Relaxed structures: Hf3TiN4

One point defect at a time was put into Hf3TiN4: N vacancy (next to 2 Hf and 4 Ti); Hf vacancy (site 2 of 2); Ti-on-Hf antisite (site 2 of 2). The perfect cell has 32 atoms. Its lattice was held, and the atoms relaxed.

Hf3TiN4 (P4/mmm), relaxed in r2SCAN+SOC:
{"group": "P4/mmm", "cell": {"a": 3.162, "c": 8.925}, "sites": [["Hf", "1b", 0, 0, 0.5], ["Hf", "2h", 0.5, 0.5, 0.2399], ["N", "1c", 0.5, 0.5, 0], ["N", "1d", 0.5, 0.5, 0.5], ["N", "2g", 0, 0, 0.2464], ["Ti", "1a", 0, 0, 0]]}

A neutral N vacancy (next to 2 Hf and 4 Ti) in Hf3TiN4 (P4/mmm), 32-atom cell, relaxed in r2SCAN:
{"group": "I4/mmm", "cell": {"a": 6.326, "c": 17.855}, "sites": [["Hf", "4e", 0, 0, 0.1204], ["Hf", "4e", 0, 0, 0.3804], ["Hf", "8f", 0.25, 0.25, 0.25], ["Hf", "8g", 0, 0.5, 0.1179], ["N", "2a", 0, 0, 0], ["N", "4c", 0, 0.5, 0], ["N", "4d", 0, 0.5, 0.25], ["N", "4e", 0, 0, 0.2519], ["N", "16m", 0.249, 0.249, 0.124], ["Ti", "8h", 0.2455, 0.2455, 0]]}

A neutral N vacancy (next to 2 Hf and 4 Ti) in Hf3TiN4 (P4/mmm), 32-atom cell, relaxed in PBEsol:
{"group": "I4/mmm", "cell": {"a": 6.292, "c": 17.74}, "sites": [["Hf", "4e", 0, 0, 0.1221], ["Hf", "4e", 0, 0, 0.3784], ["Hf", "8f", 0.25, 0.25, 0.25], ["Hf", "8g", 0, 0.5, 0.1189], ["N", "2a", 0, 0, 0], ["N", "4c", 0, 0.5, 0], ["N", "4d", 0, 0.5, 0.25], ["N", "4e", 0, 0, 0.252], ["N", "16m", 0.2499, 0.2499, 0.1228], ["Ti", "8h", 0.24, 0.24, 0]]}

A neutral N vacancy (next to 2 Hf and 4 Ti) in Hf3TiN4 (P4/mmm), 32-atom cell, relaxed in r2SCAN+SOC:
{"group": "I4/mmm", "cell": {"a": 6.324, "c": 17.85}, "sites": [["Hf", "4e", 0, 0, 0.1204], ["Hf", "4e", 0, 0, 0.3804], ["Hf", "8f", 0.25, 0.25, 0.25], ["Hf", "8g", 0, 0.5, 0.1179], ["N", "2a", 0, 0, 0], ["N", "4c", 0, 0.5, 0], ["N", "4d", 0, 0.5, 0.25], ["N", "4e", 0, 0, 0.2519], ["N", "16m", 0.249, 0.249, 0.124], ["Ti", "8h", 0.2456, 0.2456, 0]]}

A neutral Hf vacancy (site 2 of 2) in Hf3TiN4 (P4/mmm), 32-atom cell, relaxed in r2SCAN:
{"group": "I4/mmm", "cell": {"a": 6.326, "c": 17.855}, "sites": [["Hf", "2b", 0, 0, 0.5], ["Hf", "4c", 0, 0.5, 0], ["Hf", "16m", 0.2452, 0.2452, 0.127], ["N", "4e", 0, 0, 0.1327], ["N", "4e", 0, 0, 0.3749], ["N", "8f", 0.25, 0.25, 0.25], ["N", "8g", 0, 0.5, 0.1263], ["N", "8h", 0.2422, 0.2422, 0.5], ["Ti", "4d", 0, 0.5, 0.25], ["Ti", "4e", 0, 0, 0.2526]]}

A neutral Hf vacancy (site 2 of 2) in Hf3TiN4 (P4/mmm), 32-atom cell, relaxed in PBEsol:
{"group": "I4/mmm", "cell": {"a": 6.292, "c": 17.74}, "sites": [["Hf", "2b", 0, 0, 0.5], ["Hf", "4c", 0, 0.5, 0], ["Hf", "16m", 0.2457, 0.2457, 0.1265], ["N", "4e", 0, 0, 0.1328], ["N", "4e", 0, 0, 0.3745], ["N", "8f", 0.25, 0.25, 0.25], ["N", "8g", 0, 0.5, 0.127], ["N", "8h", 0.2437, 0.2437, 0.5], ["Ti", "4d", 0, 0.5, 0.25], ["Ti", "4e", 0, 0, 0.2526]]}

A neutral Hf vacancy (site 2 of 2) in Hf3TiN4 (P4/mmm), 32-atom cell, relaxed in r2SCAN+SOC:
{"group": "I4/mmm", "cell": {"a": 6.324, "c": 17.85}, "sites": [["Hf", "2b", 0, 0, 0.5], ["Hf", "4c", 0, 0.5, 0], ["Hf", "16m", 0.2452, 0.2452, 0.127], ["N", "4e", 0, 0, 0.1326], ["N", "4e", 0, 0, 0.375], ["N", "8f", 0.25, 0.25, 0.25], ["N", "8g", 0, 0.5, 0.1262], ["N", "8h", 0.2422, 0.2422, 0.5], ["Ti", "4d", 0, 0.5, 0.25], ["Ti", "4e", 0, 0, 0.2526]]}

A neutral Ti-on-Hf antisite (site 2 of 2) in Hf3TiN4 (P4/mmm), 32-atom cell, relaxed in r2SCAN:
{"group": "I4/mmm", "cell": {"a": 6.326, "c": 17.855}, "sites": [["Hf", "2b", 0, 0, 0.5], ["Hf", "4c", 0, 0.5, 0], ["Hf", "16m", 0.248, 0.248, 0.1291], ["N", "4e", 0, 0, 0.1262], ["N", "4e", 0, 0, 0.3734], ["N", "8f", 0.25, 0.25, 0.25], ["N", "8g", 0, 0.5, 0.1263], ["N", "8h", 0.249, 0.249, 0], ["Ti", "2a", 0, 0, 0], ["Ti", "4d", 0, 0.5, 0.25], ["Ti", "4e", 0, 0, 0.2499]]}

A neutral Ti-on-Hf antisite (site 2 of 2) in Hf3TiN4 (P4/mmm), 32-atom cell, relaxed in PBEsol:
{"group": "I4/mmm", "cell": {"a": 6.292, "c": 17.74}, "sites": [["Hf", "2b", 0, 0, 0.5], ["Hf", "4c", 0, 0.5, 0], ["Hf", "16m", 0.2483, 0.2483, 0.1285], ["N", "4e", 0, 0, 0.1261], ["N", "4e", 0, 0, 0.3728], ["N", "8f", 0.25, 0.25, 0.25], ["N", "8g", 0, 0.5, 0.127], ["N", "8h", 0.2477, 0.2477, 0], ["Ti", "2a", 0, 0, 0], ["Ti", "4d", 0, 0.5, 0.25], ["Ti", "4e", 0, 0, 0.25]]}

A neutral Ti-on-Hf antisite (site 2 of 2) in Hf3TiN4 (P4/mmm), 32-atom cell, relaxed in r2SCAN+SOC:
{"group": "I4/mmm", "cell": {"a": 6.324, "c": 17.85}, "sites": [["Hf", "2b", 0, 0, 0.5], ["Hf", "4c", 0, 0.5, 0], ["Hf", "16m", 0.248, 0.248, 0.1291], ["N", "4e", 0, 0, 0.1262], ["N", "4e", 0, 0, 0.3734], ["N", "8f", 0.25, 0.25, 0.25], ["N", "8g", 0, 0.5, 0.1263], ["N", "8h", 0.2491, 0.2491, 0], ["Ti", "2a", 0, 0, 0], ["Ti", "4d", 0, 0.5, 0.25], ["Ti", "4e", 0, 0, 0.2499]]}
